Relaxed structures: HgZnS2

Biaxial strain was applied to HgZnS2 in the (0001) plane. Positive strain is tensile. Indices refer to the conventional cell of the ordered crystal (P3m1). The atoms and the rest of the lattice relaxed, so that the only stress is the imposed one.

HgZnS2 (P3m1), -1.2% biaxial strain in the (0001) plane, relaxed in PBEsol (VASP):
{"group": "P3m1", "cell": {"a": 3.901, "c": 6.637}, "sites": [["Hg", "1c", "2/3", "1/3", 0.5146], ["S", "1b", "1/3", "2/3", 0.3461], ["S", "1c", "2/3", "1/3", 0.8905], ["Zn", "1b", "1/3", "2/3", 0.9988]]}

HgZnS2 (P3m1), -2.4% biaxial strain in the (0001) plane, relaxed in PBEsol (VASP):
{"group": "P3m1", "cell": {"a": 3.853, "c": 6.697}, "sites": [["Hg", "1c", "2/3", "1/3", 0.5178], ["S", "1b", "1/3", "2/3", 0.3434], ["S", "1c", "2/3", "1/3", 0.8885], ["Zn", "1b", "1/3", "2/3", 0.0003]]}

HgZnS2 (P3m1), -3.6% biaxial strain in the (0001) plane, relaxed in PBEsol (VASP):
{"group": "P3m1", "cell": {"a": 3.806, "c": 6.759}, "sites": [["Hg", "1c", "2/3", "1/3", 0.5207], ["S", "1b", "1/3", "2/3", 0.3409], ["S", "1c", "2/3", "1/3", 0.8864], ["Zn", "1b", "1/3", "2/3", 0.002]]}

HgZnS2 (P3m1), -3.6% biaxial strain in the (0001) plane, other dimensions held, relaxed in PBEsol (VASP):
{"group": "P3m1", "cell": {"a": 3.806, "c": 6.578}, "sites": [["Hg", "1c", "2/3", "1/3", 0.5187], ["S", "1b", "1/3", "2/3", 0.3427], ["S", "1c", "2/3", "1/3", 0.8898], ["Zn", "1b", "1/3", "2/3", 0.9989]]}
